Cubic MnZnCo4O8 from first principles

The starting structure is that of MnZnFe4O8 (F-43m), with Fe replaced by Co.

Method
VASP relaxed the atoms and the lattice in PBE+U, with PBE PAW potentials (O, Mn_pv, Co, Zn), a 520 eV cutoff, Gaussian smearing of 0.05 eV, U = 3.9 eV on Mn d, U = 3.32 eV on Co d and 5×5×5 k-points along the computed cell's own vectors. r2SCAN was run once at that geometry, with no U, from the same starting spins. The spins are collinear and spin–orbit coupling is left out, so no moment has an orbital part. An atom's moment is the part within a sphere round it, so the atoms' moments needn't add up to the cell's. In a test, such moments on V to Ni lay typically 0.2 to 0.4 μB from measured ordered moments. In a test, a search of spin orders like the one below ended with antiparallel spins for three in four known antiferromagnets, and with parallel ones for seven in eight ferromagnets.

Computing times, on virtual CPUs of a shared server
Method | k-points | Work | Runs | Total CPU time
PBE+U (VASP) | 5×5×5 | 1 cell of 14 atoms, relaxed | 32 | 13 h
r2SCAN (VASP) | 5×5×5 | 1 cell of 14 atoms, fixed geometry | 1 | 5 min
A total includes any relaxation, mostly from another method's geometry, and further runs for band edges, spin states, other properties or references, whose cells and meshes can differ.

The PBE+U formation energy is against the pure elements, each relaxed by the same method but with no U on Mn or Co. It includes the fitted corrections of Wang et al. (2021) that the Materials Project uses: −0.687 eV for each O, −1.668 eV for each Mn and −1.638 eV for each Co. In a test on known compounds, such values lay typically 0.05 eV per atom from measured enthalpies, and over 0.18 in one case of ten. It doesn't show whether the crystal is stable against other compounds.

Results
Property | Method and value
Net spin moment of the 14-atom cell | PBE+U gives 5.00 μB, r2SCAN gives 4.99 μB
Formation energy | PBE+U gives −1.546 eV/atom
Volume | PBE+U gives 9.88 Å³ per atom

In PBE+U the state given has parallel spins, and a gap at the computed k-points. Its spins started with sizes of 5 μB on Mn and 0.6 μB on Co. The crystal was first relaxed from a start with parallel spins, and two other patterns of signs were then tried at that geometry. The first state is the one given. The nearest other had antiparallel spins that cancel, and lay 1 meV per atom of Mn above it. So small a difference leaves the true order open. The same was done from high starting moments on Co, which ended 115 meV per atom higher, with up to 3.1 μB on Co. The relaxation kept the symmetry of the atoms and their starting spins. Any distortions of under 0.02 Å were then averaged out.

Structure
The crystal is cubic (F-43m). Its 14-atom cell in fractional coordinates:
a, b, c = 5.805, 5.805, 5.805 Å; α, β, γ = 60°, 60°, 60°
O 0.8585 0.4245 0.8585
O 0.8585 0.8585 0.4245
O 0.8585 0.8585 0.8585
O 0.4245 0.8585 0.8585
O 0.3895 0.8314 0.3895
O 0.3895 0.3895 0.8314
O 0.3895 0.3895 0.3895
O 0.8314 0.3895 0.3895
Mn 0 0 0
Co 0.6253 0.1241 0.6253
Co 0.6253 0.6253 0.1241
Co 0.6253 0.6253 0.6253
Co 0.1241 0.6253 0.6253
Zn 0.25 0.25 0.25

Spin moments in μB, in the same order of atoms:
PBE+U: −0.02 −0.02 −0.02 −0.02 0.00 0.00 0.00 0.00 4.50 0.09 0.09 0.09 0.09 0.00
r2SCAN: 0.00 0.00 0.00 0.00 0.00 0.00 0.00 0.00 4.33 0.10 0.10 0.10 0.10 0.00